Crystal record: TaPtSi2 (P4/mmm)

This crystal was built from TiPtSi2 (Pmc21; itself made from TiSi by substitution) by replacing Ti by Ta.

Method
Structure relaxed by PBEsol in the program GPAW. Relaxed separately: the machine-learned potential PET-OMAD-S and AM05 (VASP).

Computing times, on virtual CPUs of a shared server
Method | k-points | One run
PBEsol (GPAW) | 11×10×9 | 2.1 min on 2 CPUs
AM05 (VASP) | 11×10×9 | not given
r2SCAN (VASP) | 11×10×9 | not given
PET-OMAD-S | n/a | under 1 s on 1 CPU
One run is the wall time to compute the 4-atom cell from scratch, at fixed geometry with those k-points, plus any analysis of its bands, orbitals and charges, which differs between methods.

A machine-learned potential finds that this structure, once disturbed, distorts and gains at least 50 meV per atom. The density of states is a broadened average over interpolated bands, and can be 20% or more from the value at the Fermi level itself. The Fermi velocity is from interpolated bands, which at times puts it 10 to 20% too low.

Structure
{"space_group": "P4/mmm (No. 123)", "abc_angstrom": [4.233, 4.233, 3.225], "angles": [90, 90, 90], "sites": [["Si", "2f", 0, 0.5, 0], ["Ta", "1d", 0.5, 0.5, 0.5], ["Pt", "1b", 0, 0, 0.5]]}

Properties
Property | PBEsol | PET-OMAD-S | AM05
Formation energy (eV/atom) | −0.456 | −0.513 | −0.507
Volume per atom (Å³) | 14.44 | 14.32 | 14.27
Bulk modulus (GPa) | n/a | 205 | n/a
Density of states at E_F (states/eV per atom) | 0.50 | n/a | 0.49
Mean Fermi velocity (10⁵ m/s) | 5.4 | n/a | 5.5

It has no band gap in PBEsol.

Stability
At 0 K, PET-OMAD-S finds no imaginary vibration in a supercell of 64 atoms.